Relaxed structures: SnPt2S4Se2

One point defect at a time was put into SnPt2S4Se2: S vacancy (site 3 of 4); Se-on-Sn antisite. The perfect cell has 36 atoms. Its lattice was held, and the atoms relaxed.

A neutral S vacancy (site 3 of 4) in SnPt2S4Se2 (P3m1), 36-atom cell, relaxed in HSE06+D3 (VASP):
35
Lattice="7.2373 0 0 -3.6186 6.2677 0 0 0 16.7031" pbc="T T T"
S 0 2.031 0.946
S 3.619 2.019 0.948
S -1.804 5.178 0.931
S 1.804 5.178 0.931
Se 3.619 4.405 3.662
Se 0 4.421 3.916
Se 1.595 1.08 4.34
Se 5.642 1.08 4.34
Sn 1.983 3.411 5.293
Sn 5.255 3.411 5.293
Sn 3.619 0.152 5.75
Sn 0 0.598 6.733
S 3.619 2.289 7.053
S -1.704 5.053 7.127
S 1.705 5.053 7.127
S 1.799 0.963 10.021
S 5.439 0.963 10.021
S 0 4.071 10.028
S 3.619 4.098 10.036
Pt 1.808 3.048 11.222
Pt 5.429 3.048 11.222
Pt 0 6.176 11.2
Pt 3.619 6.182 11.226
Se 0 2.007 12.535
Se 3.619 1.992 12.524
Se -1.802 5.139 12.522
Se 1.802 5.139 12.522
S 1.807 0.996 15.311
S 5.43 0.996 15.311
S 0 4.112 15.312
S 3.619 4.119 15.317
Pt 1.809 3.077 16.481
Pt 5.428 3.077 16.481
Pt 0 6.214 16.46
Pt 3.619 6.215 16.47

A neutral S vacancy (site 3 of 4) in SnPt2S4Se2 (P3m1), 36-atom cell, relaxed in rVV10 (our DFT code):
35
Lattice="7.4432 0 0 -3.7216 6.446 0 0 0 16.112" pbc="T T T"
S 0 2.109 1.007
S 3.722 2.099 1.016
S -1.853 5.349 0.983
S 1.853 5.349 0.983
Se 3.722 4.563 3.471
Se 0 4.492 3.669
Se 1.634 1.087 4.088
Se 5.81 1.087 4.088
Sn 2.032 3.472 5.101
Sn 5.411 3.472 5.101
Sn 3.722 0.131 5.534
Sn 0 0.58 6.609
S 3.722 2.316 6.895
S -1.749 5.188 6.972
S 1.749 5.188 6.972
S 1.845 0.996 9.568
S 5.598 0.996 9.568
S 0 4.171 9.583
S 3.722 4.215 9.591
Pt 1.859 3.136 10.81
Pt 5.584 3.136 10.81
Pt 0 6.348 10.774
Pt 3.722 6.36 10.812
Se 3.722 2.044 12.14
Se -1.853 5.288 12.136
Se 1.853 5.288 12.136
Se 0 2.067 12.157
S 1.859 1.046 14.715
S 5.584 1.046 14.715
S 0 4.245 14.712
S 3.722 4.254 14.719
Pt 1.86 3.185 15.916
Pt 5.583 3.185 15.916
Pt 0 6.414 15.89
Pt 3.722 6.414 15.901

A neutral S vacancy (site 3 of 4) in SnPt2S4Se2 (P3m1), 36-atom cell, relaxed in r2SCAN+D3(BJ) (our DFT code):
35
Lattice="7.2758 0 0 -3.6379 6.301 0 0 0 16.4201" pbc="T T T"
S 3.638 2.038 0.987
S 0 2.051 0.985
S -1.811 5.217 0.965
S 1.811 5.217 0.965
Se 3.638 4.427 3.601
Se 0 4.396 3.836
Se 1.622 1.074 4.211
Se 5.654 1.074 4.211
Sn 1.994 3.401 5.225
Sn 5.282 3.401 5.225
Sn 3.638 0.128 5.643
Sn 0 0.6 6.602
S 3.638 2.276 6.973
S -1.728 5.097 7.045
S 1.728 5.097 7.045
S 1.807 0.973 9.797
S 5.469 0.973 9.797
S 0 4.088 9.808
S 3.638 4.124 9.816
Pt 1.818 3.067 11.018
Pt 5.458 3.067 11.018
Pt 0 6.211 10.99
Pt 3.638 6.219 11.019
Se 0 2.021 12.341
Se 3.638 2.003 12.329
Se -1.812 5.171 12.326
Se 1.812 5.171 12.326
S 1.816 1.011 15.033
S 5.46 1.011 15.033
S 0 4.141 15.033
S 3.638 4.149 15.04
Pt 1.819 3.103 16.219
Pt 5.457 3.103 16.219
Pt 0 6.257 16.192
Pt 3.638 6.258 16.207

A neutral Se-on-Sn antisite in SnPt2S4Se2 (P3m1), 36-atom cell, relaxed in HSE06+D3 (VASP):
{"group": "P3m1", "cell": {"a": 7.237, "c": 16.703}, "sites": [["Pt", "1a", 0, 0, 0.6742], ["Pt", "1a", 0, 0, 0.9888], ["Pt", "3d", 0.0001, 0.5, 0.9889], ["Pt", "3d", 0.5, 0, 0.6742], ["S", "1b", "1/3", "2/3", 0.6028], ["S", "1b", "1/3", "2/3", 0.9194], ["S", "1c", "2/3", "1/3", 0.059], ["S", "1c", "2/3", "1/3", 0.425], ["S", "3d", 0.1641, 0.3281, 0.4246], ["S", "3d", 0.1667, 0.3333, 0.0587], ["S", "3d", 0.3334, 0.1667, 0.603], ["S", "3d", 0.3334, 0.1667, 0.9193], ["Se", "1a", 0, 0, 0.3278], ["Se", "1b", "1/3", "2/3", 0.2417], ["Se", "1c", "2/3", "1/3", 0.7526], ["Se", "3d", 0.1667, 0.3334, 0.7525], ["Se", "3d", 0.3305, 0.1653, 0.2404], ["Sn", "3d", 0.005, 0.5025, 0.3413]]}

A neutral Se-on-Sn antisite in SnPt2S4Se2 (P3m1), 36-atom cell, relaxed in rVV10 (our DFT code):
{"group": "P3m1", "cell": {"a": 7.443, "c": 16.112}, "sites": [["Pt", "1a", 0, 0, 0.6718], ["Pt", "1a", 0, 0, 0.9896], ["Pt", "3d", 0.0002, 0.5001, 0.9897], ["Pt", "3d", 0.5001, 0.0001, 0.6718], ["S", "1b", "1/3", "2/3", 0.5956], ["S", "1b", "1/3", "2/3", 0.9158], ["S", "1c", "2/3", "1/3", 0.0646], ["S", "1c", "2/3", "1/3", 0.4327], ["S", "3d", 0.1648, 0.3296, 0.4323], ["S", "3d", 0.1667, 0.3333, 0.0642], ["S", "3d", 0.3332, 0.1666, 0.5961], ["S", "3d", 0.3334, 0.1667, 0.9156], ["Se", "1a", 0, 0, 0.3294], ["Se", "1b", "1/3", "2/3", 0.237], ["Se", "1c", "2/3", "1/3", 0.7552], ["Se", "3d", 0.1668, 0.3335, 0.7551], ["Se", "3d", 0.3333, 0.1667, 0.2351], ["Sn", "3d", 0.0041, 0.502, 0.3428]]}

A neutral Se-on-Sn antisite in SnPt2S4Se2 (P3m1), 36-atom cell, relaxed in r2SCAN+D3(BJ) (our DFT code):
{"group": "P3m1", "cell": {"a": 7.276, "c": 16.42}, "sites": [["Pt", "1a", 0, 0, 0.6726], ["Pt", "1a", 0, 0, 0.9894], ["Pt", "3d", 0.0001, 0.5001, 0.9895], ["Pt", "3d", 0.5, 0.0001, 0.6726], ["S", "1b", "1/3", "2/3", 0.599], ["S", "1b", "1/3", "2/3", 0.918], ["S", "1c", "2/3", "1/3", 0.0619], ["S", "1c", "2/3", "1/3", 0.4281], ["S", "3d", 0.165, 0.3299, 0.4279], ["S", "3d", 0.1666, 0.3333, 0.0616], ["S", "3d", 0.3333, 0.1667, 0.5993], ["S", "3d", 0.3334, 0.1667, 0.9179], ["Se", "1a", 0, 0, 0.3306], ["Se", "1b", "1/3", "2/3", 0.2403], ["Se", "1c", "2/3", "1/3", 0.753], ["Se", "3d", 0.1667, 0.3334, 0.753], ["Se", "3d", 0.3318, 0.1659, 0.2391], ["Sn", "3d", 0.0037, 0.5018, 0.3414]]}
